Relaxed structures: TiTa

The crystal structure of TiTa was changed from P3m1 to CuPt type, Cmmm or CsCl type. The composition was held, and the atoms and the lattice relaxed within each structure's symmetry.

TiTa (P3m1), unstable to distortion according to a learned potential, relaxed in PBEsol (Quantum ESPRESSO):
{"group": "P3m1", "cell": {"a": 2.886, "c": 14.485}, "sites": [["Ta", "1b", "1/3", "2/3", 0.4197], ["Ta", "1b", "1/3", "2/3", 0.7521], ["Ta", "1c", "2/3", "1/3", 0.2454], ["Ti", "1b", "1/3", "2/3", 0.0777], ["Ti", "1c", "2/3", "1/3", 0.586], ["Ti", "1c", "2/3", "1/3", 0.9192]]}

TiTa (Cmmm), relaxed in PBEsol (Quantum ESPRESSO):
{"group": "Cmmm", "cell": {"a": 3.23, "b": 4.592, "c": 4.597}, "sites": [["Ta", "2a", 0, 0, 0], ["Ti", "2c", 0, 0.5, 0.5]]}

TiTa (Pm-3m), unstable to distortion according to a learned potential, relaxed in PBEsol (Quantum ESPRESSO):
{"group": "Pm-3m", "cell": {"a": 3.232}, "sites": [["Ta", "1a", 0, 0, 0], ["Ti", "1b", 0.5, 0.5, 0.5]]}
